WCuAl (Fmmm)

This crystal was modelled from RuCuAl (Fmmm; itself made from Al2Cu by substitution) by replacing Ru by W.

The geometry is from r2SCAN (500 eV cutoff) under symmetry constraints. Values from the hybrid HSE06 follow a separate relaxation.

Computing times, on virtual CPUs of a shared AMD EPYC server
Method | k-points | One run
r2SCAN | 10×10×10 | 90 s on 1 CPU
r2SCAN+rVV10 | 10×10×10 | 55 s on 1 CPU
HSEsol | 8×8×8 | 64 s on 6 CPUs
HSE06 | 8×8×8 | 68 s on 6 CPUs
One run is the wall time to compute the 6-atom cell from scratch, at fixed geometry with those k-points, plus any analysis of its bands, orbitals and charges, which differs between methods.

The plasma energy is the unscreened one, from the bands' slopes on the Fermi surface, which was sampled on a fine grid of its own, and not on the k-mesh. It is not the plasmon's energy, which is shifted by transitions between bands. Among metals that have been measured, Drude fits to optical data mostly come within 10% of such values for simple and noble metals. They are up to about 40% lower for transition metals and their compounds, and lower still for strongly correlated ones. The mean over directions is a root mean square. Spin-orbit coupling can matter with W: in tests on metals with 5d elements, it lowered the plasma energy by 5% typically and 17% at most. The product ρλ of resistivity and mean free path follows from the Fermi surface alone, which was sampled on a fine grid of its own, and not on the k-mesh. It assumes one mean free path λ for all electrons, and gives neither ρ nor λ by itself. The smaller it is, the less resistivity a thin film's or wire's surfaces add. As a guide to real films it is rough: among metals that have been measured, fits to resistivity against thickness match it for some, and are larger for most, at times tenfold. The mean over directions is a harmonic one. Spin-orbit coupling can matter with W: in tests on W and Pt, it raised ρλ by 10 to 25%. HSE06 tends to make a metal's bands too wide and its moments too large, so a GGA is often nearer to measurement.

The crystal is orthorhombic (Fmmm). Its primitive cell in JSON:
{"lattice_angstrom": [[0.0, 4.5702, 3.8997], [2.3882, 0.0, 3.8997], [2.3882, 4.5702, 0.0]], "species": ["Al", "Al", "Cu", "Cu", "W", "W"], "fractional": [[0.146, 0.854, 0.146], [0.854, 0.146, 0.854], [0.25, 0.25, 0.25], [0.75, 0.75, 0.75], [0.333, 0.333, 0.667], [0.667, 0.667, 0.333]]}

At 0 K, PBEsol in a DFT program finds it unstable against strain, though HSE06 finds no imaginary vibration at the zone centre. In r2SCAN it is unstable against its elements.

Property | r2SCAN | HSE06
Formation energy (eV/atom) | 0.036 | 0.085
Volume per atom (Å³) | 14.19 | 14.31
Drude plasma energy (mean over directions), in eV | 4.15 | n/a
Resistivity times mean free path, ρλ (mean over directions), in 10⁻¹⁶ Ω m² | 14.6 | n/a

It has no band gap in r2SCAN, and the states at the Fermi level are mainly W d. It has none in HSEsol or HSE06 either.